Relaxed structures: TiMoS2Te2

The amount of Bi in TiMoS2Te2 was varied, by putting it in place of one Mo atom in cells of 54 and 24 atoms. In each cell the atoms and the lattice relaxed.

Bi substituting for Mo in TiMoS2Te2 (P-6m2), 11.1% Bi, relaxed in rev-vdW-DF2 (VASP):
{"group": "P-6m2", "cell": {"a": 10.237, "c": 13.198}, "sites": [["Bi", "1a", 0, 0, 0], ["Mo", "1c", "1/3", "2/3", 0], ["Mo", "1e", "2/3", "1/3", 0], ["Mo", "6l", 0.0059, 0.3455, 0], ["S", "6n", 0.1143, 0.5571, 0.1151], ["S", "6n", 0.1279, 0.2558, 0.1178], ["S", "6n", 0.4438, 0.2219, 0.1117], ["Te", "2g", 0, 0, 0.3536], ["Te", "2h", "1/3", "2/3", 0.354], ["Te", "2i", "2/3", "1/3", 0.3532], ["Te", "12o", 0.3338, 0.0004, 0.3541], ["Ti", "3k", 0.111, 0.5555, 0.5], ["Ti", "3k", 0.1113, 0.2225, 0.5], ["Ti", "3k", 0.4451, 0.2226, 0.5]]}

Bi substituting for Mo in TiMoS2Te2 (P-6m2), 25% Bi, relaxed in rev-vdW-DF2 (VASP):
{"group": "P-6m2", "cell": {"a": 6.999, "c": 13.019}, "sites": [["Bi", "1a", 0, 0, 0], ["Mo", "3j", 0.0124, 0.5062, 0], ["S", "2i", "2/3", "1/3", 0.1104], ["S", "6n", 0.1846, 0.3692, 0.1191], ["Te", "2g", 0, 0, 0.3552], ["Te", "6n", 0.5003, 0.0007, 0.3553], ["Ti", "1f", "2/3", "1/3", 0.5], ["Ti", "3k", 0.167, 0.3339, 0.5]]}
